Computed properties of Sn6SiGeO16 (Pmmm)

Sn6SiGeO16 was modelled from Sn3GeO8 (Immm; itself made from SnO2 by substitution) by replacing 50% of the Ge by Si in an ordered pattern.

The geometry is from LDA (VASP, 520 eV cutoff) under symmetry constraints. Single-point runs followed with the hybrid HSE06@PBE (GPAW). Values from the machine-learned potential MACE-MPA-0 follow a separate relaxation.

Computing times, on virtual CPUs of a shared server
Method | k-points | One run
LDA (VASP) | 4×3×3 | not given
LAK (VASP) | 4×3×3 | not given
HSE06@PBE (GPAW) | 2×2×2 | 6.4 min on 6 CPUs
MACE-MPA-0 | n/a | under 1 s on 1 CPU
One run is the wall time to compute the 24-atom cell from scratch, at fixed geometry with those k-points, plus any analysis of its bands, orbitals and charges, which differs between methods.

The crystal is orthorhombic, Pmmm (No. 47), with a = 6.188 Å, b = 6.541 Å, c = 6.543 Å. Its sites are O 2m (0, 0.198, 0), 2p (1/2, 0.302, 1/2), 4w (0.221, 0, 0.318), 4x (0.268, 1/2, 0.188), 2o (1/2, 0.202, 0), 2n (0, 0.290, 1/2); Si 1c (0, 0, 1/2); Ge 1f (1/2, 1/2, 0); Sn 1e (0, 1/2, 0), 1d (1/2, 0, 1/2), 2i (0.248, 0, 0), 2l (0.248, 1/2, 1/2).

Property | Method and value
Band gap (eV) | LDA gives 1.36, HSE06@PBE gives 3.23
Formation energy (eV/atom) | LDA gives −2.139, MACE-MPA-0 gives −1.881
Volume per atom (Å³) | LDA gives 11.03, MACE-MPA-0 gives 11.61
Bulk modulus (GPa) | MACE-MPA-0 gives 184
Harmonic-mean electron mass (m_e) | LDA gives 0.219
Harmonic-mean hole mass (m_e) | LDA gives 1.38

In LDA the gap is direct in this ordered cell; the valence edge is mainly O p; the conduction edge is mainly Sn s and O s.

At 0 K, MACE-MPA-0 finds no imaginary vibration at the zone centre.